Relaxed structures: Sn2Ge3S2Se3

Films of Sn2Ge3S2Se3 with (010) faces were cut to different thicknesses. Each has the bulk's composition, and bare surfaces. Indices refer to the conventional cell of the ordered crystal (Cm). On the hexagonal axes of the simpler crystal in which S and Se aren't told apart, (010) is of the type {11-20}. The in-plane lattice was held at the bulk's, and all atoms relaxed.

The (010) surface of Sn2Ge3S2Se3 (Cm), 4.0 Å film, relaxed in PBEsol (GPAW):
20
Lattice="16.4051 0.0144 0 -0.956 6.9119 0 0 0 14.9812" pbc="T T F"
Sn 12.977 0.452 6.33
Sn -0.192 3.559 6.317
Se 4.323 4.329 6.596
Ge 9.015 4.573 6.586
Ge 2.616 6.367 6.596
Ge 6.362 1.949 6.679
S 8.028 0.042 6.803
Se 10.812 2.675 6.82
S 1.584 1.669 6.98
Se 13.994 5.554 7.051
Se 14.472 2.098 7.931
S 1.106 5.125 8.001
S 7.55 3.497 8.178
Se 10.334 6.13 8.161
Ge 5.884 5.405 8.302
Se 4.801 0.873 8.385
Ge 9.493 1.117 8.396
Ge 3.094 2.911 8.385
Sn 0.287 0.103 8.665
Sn 12.499 3.908 8.651

The (010) surface of Sn2Ge3S2Se3 (Cm), 5.9 Å film, relaxed in PBEsol (GPAW):
30
Lattice="16.4051 0.0144 0 -0.956 6.9119 0 0 0 16.9625" pbc="T T F"
Sn -0.025 3.373 6.429
Sn 13.145 0.72 6.537
Se 10.671 2.992 6.532
Se 13.838 5.682 6.48
Se 4.35 4.281 6.593
Ge 2.635 5.887 6.635
S 8.006 0.232 6.729
S 1.571 1.541 6.685
Ge 6.435 1.795 6.699
Ge 9.031 4.639 6.812
Sn 0.166 0.005 8.481
Se 4.747 0.557 8.481
Ge 9.398 1.447 8.481
Se 14.673 2.268 8.481
Ge 2.917 2.704 8.481
S 7.522 3.343 8.481
Sn 12.446 4.241 8.481
S 1.171 4.751 8.481
Ge 5.745 5.528 8.481
Se 10.463 6.377 8.481
S 8.006 0.232 10.233
Ge 9.031 4.639 10.151
S 1.571 1.541 10.277
Ge 6.435 1.795 10.263
Ge 2.635 5.887 10.328
Sn 13.145 0.72 10.425
Se 10.671 2.992 10.43
Se 4.35 4.281 10.369
Sn -0.025 3.373 10.533
Se 13.838 5.682 10.483

The (010) surface of Sn2Ge3S2Se3 (Cm), 7.9 Å film, relaxed in PBEsol (GPAW):
40
Lattice="16.4051 0.0144 0 -0.956 6.9119 0 0 0 18.9437" pbc="T T F"
Sn 12.979 0.569 6.32
Sn -0.128 3.435 6.345
Se 10.78 2.813 6.569
Se 4.347 4.239 6.574
Ge 8.992 4.643 6.645
Se 14.003 5.604 6.55
Ge 2.626 6.143 6.609
S 8.038 0.115 6.748
Ge 6.452 1.951 6.688
S 1.591 1.508 6.758
Se 14.46 2.143 8.049
S 1.141 4.957 8.137
Se 10.322 6.266 8.204
Se 4.825 0.782 8.332
Ge 9.484 1.321 8.283
Ge 3.022 2.771 8.28
S 7.574 3.507 8.301
Sn 12.485 4.133 8.34
Ge 5.856 5.445 8.28
Sn -0.765 6.902 8.399
Sn -0.287 3.446 10.544
S 8.052 0.051 10.643
Sn 12.963 0.677 10.604
Se 4.347 4.238 10.612
Ge 6.334 1.99 10.663
Se 10.8 2.81 10.74
Ge 9.006 4.777 10.66
Ge 2.544 6.227 10.664
S 1.619 1.501 10.806
Se 13.982 5.599 10.895
S 7.56 3.571 12.196
S 1.113 4.964 12.186
Ge 9.47 1.188 12.299
Ge 3.104 2.687 12.335
Ge 5.974 5.407 12.255
Se 4.825 0.783 12.37
Se 14.481 2.148 12.394
Se 10.302 6.269 12.375
Sn 12.501 4.025 12.624
Sn -0.606 6.891 12.599
